Relaxed structures: Ba2ZrTiO6

One point defect at a time was put into Ba2ZrTiO6: Ti vacancy; Zr vacancy; Ba vacancy. The perfect cell has 40 atoms. Its lattice was held, and the atoms relaxed.

A neutral Ti vacancy in Ba2ZrTiO6 (Fm-3m), 40-atom cell, spin-polarized, relaxed in PBE:
{"group": "Pm-3m", "cell": {"a": 8.238}, "sites": [["Ba", "8g", 0.2558, 0.2558, 0.2558], ["O", "6e", 0, 0, 0.2572], ["O", "6f", 0.2414, 0.5, 0.5], ["O", "12h", 0, 0.241, 0.5], ["Ti", "3d", 0, 0, 0.5], ["Zr", "1a", 0, 0, 0], ["Zr", "3c", 0, 0.5, 0.5]]}

A neutral Ti vacancy in Ba2ZrTiO6 (Fm-3m), 40-atom cell, spin-polarized, relaxed in r2SCAN+rVV10:
{"group": "Pm-3m", "cell": {"a": 8.167}, "sites": [["Ba", "8g", 0.2551, 0.2551, 0.2551], ["O", "6e", 0, 0, 0.2575], ["O", "6f", 0.2424, 0.5, 0.5], ["O", "12h", 0, 0.241, 0.5], ["Ti", "3d", 0, 0, 0.5], ["Zr", "1a", 0, 0, 0], ["Zr", "3c", 0, 0.5, 0.5]]}

A neutral Zr vacancy in Ba2ZrTiO6 (Fm-3m), 40-atom cell, spin-polarized, relaxed in PBE:
{"group": "Pm-3m", "cell": {"a": 8.238}, "sites": [["Ba", "8g", 0.2602, 0.2602, 0.2602], ["O", "6e", 0, 0, 0.2429], ["O", "6f", 0.2279, 0.5, 0.5], ["O", "12h", 0, 0.2553, 0.5], ["Ti", "1a", 0, 0, 0], ["Ti", "3c", 0, 0.5, 0.5], ["Zr", "3d", 0, 0, 0.5]]}

A neutral Zr vacancy in Ba2ZrTiO6 (Fm-3m), 40-atom cell, spin-polarized, relaxed in r2SCAN+rVV10:
{"group": "Pm-3m", "cell": {"a": 8.167}, "sites": [["Ba", "8g", 0.2585, 0.2585, 0.2585], ["O", "6e", 0, 0, 0.2428], ["O", "6f", 0.2294, 0.5, 0.5], ["O", "12h", 0, 0.2562, 0.5], ["Ti", "1a", 0, 0, 0], ["Ti", "3c", 0, 0.5, 0.5], ["Zr", "3d", 0, 0, 0.5]]}

A neutral Ba vacancy in Ba2ZrTiO6 (Fm-3m), 40-atom cell, spin-polarized, relaxed in PBE:
{"group": "P-43m", "cell": {"a": 8.238}, "sites": [["Ba", "1a", 0, 0, 0], ["Ba", "3c", 0, 0.5, 0.5], ["Ba", "3d", 0, 0, 0.5], ["O", "12i", 0.0043, 0.2499, 0.7501], ["O", "12i", 0.2441, 0.2441, 0.5098], ["Ti", "4e", 0.2558, 0.2558, 0.7442], ["Zr", "4e", 0.2528, 0.2528, 0.2528]]}

A neutral Ba vacancy in Ba2ZrTiO6 (Fm-3m), 40-atom cell, spin-polarized, relaxed in r2SCAN+rVV10:
{"group": "P-43m", "cell": {"a": 8.167}, "sites": [["Ba", "1a", 0, 0, 0], ["Ba", "3c", 0, 0.5, 0.5], ["Ba", "3d", 0, 0, 0.5], ["O", "12i", 0.0053, 0.2496, 0.7504], ["O", "12i", 0.2438, 0.2438, 0.5098], ["Ti", "4e", 0.2537, 0.2537, 0.7463], ["Zr", "4e", 0.2544, 0.2544, 0.2544]]}
